Pt3NiS4 (Pmmm)

The starting structure is that of PtS (P4_2/mmc), with 1/4 of the Pt replaced by Ni in one ordered arrangement.

VASP relaxed the cell in PBE, with PBE PAW potentials (S, Ni, Pt), a 450 eV cutoff, Gaussian smearing of 0.02 eV. A copy was also relaxed with the machine-learned potential SevenNet-0.

Computing times, on virtual CPUs of a shared server
Method | k-points | One run
PBE (VASP) | 7×4×4 | 2.7 min on 1 CPU
SevenNet-0 | n/a | under 1 s on 1 CPU
One run is the wall time to compute the 8-atom cell from scratch, at fixed geometry with those k-points, plus any analysis of its bands, orbitals and charges, which differs between methods.

The properties listed below are for a state with no moment on Ni. The formation energy's elemental references include the S8 molecule.

The crystal is orthorhombic (Pmmm). Its primitive cell in POSCAR format:
Pt3NiS4
1.0
3.4362 0 0
0 6.0489 0
0 0 7.0531
S Ni Pt
4 1 3
Direct
0 0.2465 0
0 0.7535 0
0 0.2604 0.5
0 0.7396 0.5
0.5 0.5 0.5
0.5 0.5 0
0 0 0.748
0 0 0.252

Ni has 4 S at 2.25 Å; Pt has 4 S at 2.30 to 2.35 Å.

Property | Method and value
Formation energy (eV/atom) | PBE gives −0.387, SevenNet-0 gives −0.407
Volume per atom (Å³) | PBE gives 18.33, SevenNet-0 gives 18.38
Bulk modulus (GPa) | PBE gives 121, SevenNet-0 gives 116
Highest TO phonon at Γ (cm⁻¹) | PBE gives 466, SevenNet-0 gives 412

It has no band gap in PBE.

At 0 K, PBE finds no imaginary vibration at the zone centre.